Relaxed structures: W3MoS8

One point defect at a time was put into W3MoS8: S vacancy (site 3 of 4); W vacancy (site 2 of 3); W vacancy (site 3 of 3). The perfect cell has 24 atoms. Its lattice was held, and the atoms relaxed.

A neutral S vacancy (site 3 of 4) in W3MoS8 (Pmm2), 24-atom cell, relaxed in PBE+D3(BJ) (VASP):
23
Lattice="0 -6.3051 0 5.4609 3.1526 0 0 0 12.1152" pbc="T T T"
W 0.909 -4.729 0.006
W 3.64 -3.152 0.01
W 0.91 -1.576 0.009
W 3.64 0 0.01
S 1.818 -3.155 1.585
S 4.553 -1.576 1.585
S 1.818 0.003 1.585
S 4.55 1.576 1.584
S 3.639 -3.168 4.484
S 0.905 -1.576 4.493
S 3.639 0.015 4.484
Mo 4.59 -1.576 6.041
W 1.811 -3.19 6.053
W 1.811 0.038 6.053
Mo 4.544 1.576 6.05
S 0.908 -4.729 7.624
S 3.628 -3.12 7.603
S 0.944 -1.576 7.608
S 3.628 -0.032 7.603
S 1.82 -3.152 10.548
S 4.549 -1.576 10.548
S 1.82 -0.001 10.548
S 4.55 1.576 10.549

A neutral W vacancy (site 2 of 3) in W3MoS8 (Pmm2), 24-atom cell, relaxed in PBE+D3(BJ) (VASP):
{"group": "Amm2", "cell": {"a": 12.115, "b": 6.305, "c": 10.922}, "sites": [["Mo", "2b", 0.5, 0, 0.1661], ["Mo", "2b", 0.5, 0, 0.6661], ["S", "4c", 0.1256, 0, 0.6668], ["S", "4c", 0.1293, 0, 0.166], ["S", "4c", 0.3704, 0, 0.8332], ["S", "4c", 0.3706, 0, 0.3332], ["S", "8f", 0.1293, 0.249, 0.9171], ["S", "8f", 0.3703, 0.25, 0.5832], ["W", "2a", 0, 0, 0.8406], ["W", "4d", 0, 0.2392, 0.0798], ["W", "4e", 0.5, 0.2499, 0.9171]]}

A neutral W vacancy (site 3 of 3) in W3MoS8 (Pmm2), 24-atom cell, spin-polarized, relaxed in PBE+D3(BJ) (VASP):
{"group": "Amm2", "cell": {"a": 12.115, "b": 6.305, "c": 10.922}, "sites": [["Mo", "4e", 0.5, 0.2443, 0.4177], ["S", "4c", 0.13, 0, 0.1666], ["S", "4c", 0.1301, 0, 0.6665], ["S", "4c", 0.3722, 0, 0.3344], ["S", "4c", 0.3726, 0, 0.8331], ["S", "8f", 0.1301, 0.25, 0.4166], ["S", "8f", 0.3726, 0.2499, 0.0836], ["W", "2a", 0, 0, 0.3332], ["W", "2a", 0, 0, 0.8332], ["W", "2b", 0.5, 0, 0.6628], ["W", "4d", 0, 0.25, 0.5832]]}
